Crystal record: Pd2InGa (Fm-3m)

This crystal was modelled from Pd2InAl (Fm-3m) by replacing Al by Ga.

We optimised the atoms and lattice with plane-wave r2SCAN in our DFT code, keeping the symmetry. For comparison we relaxed it with PBEsol (our DFT code).

Computing times, on virtual CPUs of a shared AMD EPYC server
Method | k-points | One run
r2SCAN (our DFT code) | 10×10×10 | 28 s on 1 CPU
PBEsol (our DFT code) | 10×10×10 | 15 s on 1 CPU
SCAN (VASP) | 10×10×10 | not given
HSE06 (our DFT code) | 8×8×8 | 26 s on 4 CPUs
One run is the wall time to compute the 4-atom cell from scratch, at fixed geometry with those k-points, plus any analysis of its bands, orbitals and charges, which differs between methods.

A machine-learned potential finds that this structure, once disturbed, distorts and gains at least 11 meV per atom. The plasma energy is the unscreened one, from the bands' slopes on the Fermi surface, which was sampled on a fine grid of its own, and not on the k-mesh. It is not the plasmon's energy, which is shifted by transitions between bands. Among metals that have been measured, Drude fits to optical data mostly come within 10% of such values for simple and noble metals. They are up to about 40% lower for transition metals and their compounds, and lower still for strongly correlated ones. The product ρλ of resistivity and mean free path follows from the Fermi surface alone, which was sampled on a fine grid of its own, and not on the k-mesh. It assumes one mean free path λ for all electrons, and gives neither ρ nor λ by itself. The smaller it is, the less resistivity a thin film's or wire's surfaces add. As a guide to real films it is rough: among metals that have been measured, fits to resistivity against thickness match it for some, and are larger for most, at times tenfold.

data_Pd2InGa
_symmetry_space_group_name_H-M 'Fm-3m'
_symmetry_Int_Tables_number 225
_cell_length_a 6.364
_cell_length_b 6.364
_cell_length_c 6.364
_cell_angle_alpha 90
_cell_angle_beta 90
_cell_angle_gamma 90
loop_
_atom_site_label
_atom_site_fract_x
_atom_site_fract_y
_atom_site_fract_z
Ga1 0 0 0.5
Pd1 0.25 0.25 0.25
In1 0 0 0

At 0 K, PBEsol finds no imaginary vibration at the zone centre, though the machine-learned potential SevenNet-0 finds it unstable against strain.

Property | Method and value
Formation energy (eV/atom) | r2SCAN gives −0.527, PBEsol gives −0.527
Volume per atom (Å³) | r2SCAN gives 16.11, PBEsol gives 15.87
Drude plasma energy (mean over directions), in eV | r2SCAN gives 7.55, PBEsol gives 7.22
Resistivity times mean free path, ρλ (mean over directions), in 10⁻¹⁶ Ω m² | r2SCAN gives 8.57, PBEsol gives 9.04

It has no band gap in r2SCAN. It has none in HSE06 either.